Tetragonal BaNi2AsSb from first principles

The starting structure is that of SrNi2As2 (I4/mmm), with half of the As replaced by Sb and Sr replaced by Ba in one ordered arrangement.

Method
Structure relaxed by PBEsol in the program VASP. Relaxed separately: the machine-learned potential MACE-MPA-0.

Computing times, on virtual CPUs of a shared server
Method | k-points | One run
PBEsol (VASP) | 9×9×9 | 78 s on 1 CPU
r2SCAN (VASP) | 9×9×9 | 5.5 min on 2 CPUs
MACE-MPA-0 | n/a | under 1 s on 1 CPU
One run is the wall time to compute the 5-atom cell from scratch, at fixed geometry with those k-points, plus any analysis of its bands, orbitals and charges, which differs between methods.

A machine-learned potential finds that this structure, once disturbed, distorts and gains at least 11 meV per atom. The density of states is a broadened average over interpolated bands, and can be 20% or more from the value at the Fermi level itself. The properties listed below are for a state with no moment on Ni. The k-mesh alone can make changes of about 3% in the density of states, so its trend here is hardly resolved.

Structure
data_BaNi2AsSb
_symmetry_space_group_name_H-M 'I4mm'
_symmetry_Int_Tables_number 107
_cell_length_a 4.267
_cell_length_b 4.267
_cell_length_c 11.491
_cell_angle_alpha 90
_cell_angle_beta 90
_cell_angle_gamma 90
loop_
_atom_site_label
_atom_site_fract_x
_atom_site_fract_y
_atom_site_fract_z
Ni1 0 0.5 0.259
As1 0 0 0.3439
Sb1 0 0 0.6456
Ba1 0 0 0.9925

Stability
At 0 K, PBEsol finds it unstable, with imaginary vibration at the zone centre (down to 56i cm⁻¹), though local-orbital PBE in the program SIESTA finds no imaginary vibration at the zone centre.

Properties
Property | Method and value
Formation energy (eV/atom) | PBEsol gives −0.594, MACE-MPA-0 gives −0.575
Volume per atom (Å³) | PBEsol gives 20.93, MACE-MPA-0 gives 21.99
Density of states at E_F (states/eV per atom) | PBEsol gives 0.70
Highest phonon at Γ (cm⁻¹) | PBEsol gives 237, MACE-MPA-0 gives 196

It has no band gap in PBEsol, and the states at the Fermi level are mainly Ni d.